Relaxed structures: InGa3N4

In InGa3N4, one Ga atom in 12 (site 1 of 3) was replaced by Si, Cd or Pb. All runs used one cell of 32 atoms, in which the atoms and the lattice relaxed.

Si substituting for Ga (site 1 of 3) in InGa3N4 (P3m1), 1 in 12, relaxed in PBEsol (VASP):
{"group": "P3m1", "cell": {"a": 6.49, "c": 10.756}, "sites": [["Ga", "1a", 0, 0, 0.7398], ["Ga", "1c", "2/3", "1/3", 0.4994], ["Ga", "3d", 0.001, 0.5005, 0.7373], ["Ga", "3d", 0.1651, 0.3303, 0.4995], ["Ga", "3d", 0.5028, 0.0057, 0.2566], ["In", "1c", "2/3", "1/3", 0.9933], ["In", "3d", 0.164, 0.3281, 0.9983], ["N", "1a", 0, 0, 0.1001], ["N", "1a", 0, 0, 0.558], ["N", "1c", "2/3", "1/3", 0.3181], ["N", "1c", "2/3", "1/3", 0.791], ["N", "3d", 0.0003, 0.5001, 0.0804], ["N", "3d", 0.0016, 0.5008, 0.5534], ["N", "3d", 0.1547, 0.3094, 0.3147], ["N", "3d", 0.1667, 0.3334, 0.7952], ["Si", "1a", 0, 0, 0.2609]]}

Cd substituting for Ga (site 1 of 3) in InGa3N4 (P3m1), 1 in 12, relaxed in PBEsol (VASP):
{"group": "P3m1", "cell": {"a": 6.566, "c": 10.817}, "sites": [["Cd", "1a", 0, 0, 0.2555], ["Ga", "1a", 0, 0, 0.738], ["Ga", "1c", "2/3", "1/3", 0.4987], ["Ga", "3d", 0.0023, 0.5012, 0.2605], ["Ga", "3d", 0.1684, 0.3368, 0.5014], ["Ga", "3d", 0.5008, 0.0017, 0.7377], ["In", "1c", "2/3", "1/3", 0.0003], ["In", "3d", 0.1697, 0.3393, 0.9932], ["N", "1a", 0, 0, 0.0574], ["N", "1a", 0, 0, 0.5563], ["N", "1c", "2/3", "1/3", 0.3165], ["N", "1c", "2/3", "1/3", 0.7985], ["N", "3d", 0.0014, 0.5007, 0.0809], ["N", "3d", 0.1677, 0.3354, 0.7926], ["N", "3d", 0.1802, 0.3603, 0.324], ["N", "3d", 0.5015, 0.003, 0.5583]]}

Pb substituting for Ga (site 1 of 3) in InGa3N4 (P3m1), 1 in 12, relaxed in PBEsol (VASP):
{"group": "P3m1", "cell": {"a": 6.6, "c": 10.843}, "sites": [["Ga", "1a", 0, 0, 0.7385], ["Ga", "1c", "2/3", "1/3", 0.4991], ["Ga", "3d", 0.0009, 0.5005, 0.2597], ["Ga", "3d", 0.169, 0.338, 0.5048], ["Ga", "3d", 0.5013, 0.0025, 0.7382], ["In", "1c", "2/3", "1/3", 0.0007], ["In", "3d", 0.1717, 0.3434, 0.9915], ["N", "1a", 0, 0, 0.0523], ["N", "1a", 0, 0, 0.5557], ["N", "1c", "2/3", "1/3", 0.3169], ["N", "1c", "2/3", "1/3", 0.7984], ["N", "3d", 0.0012, 0.5006, 0.0813], ["N", "3d", 0.1677, 0.3354, 0.7913], ["N", "3d", 0.1816, 0.3631, 0.3251], ["N", "3d", 0.5017, 0.0034, 0.5584], ["Pb", "1a", 0, 0, 0.2547]]}
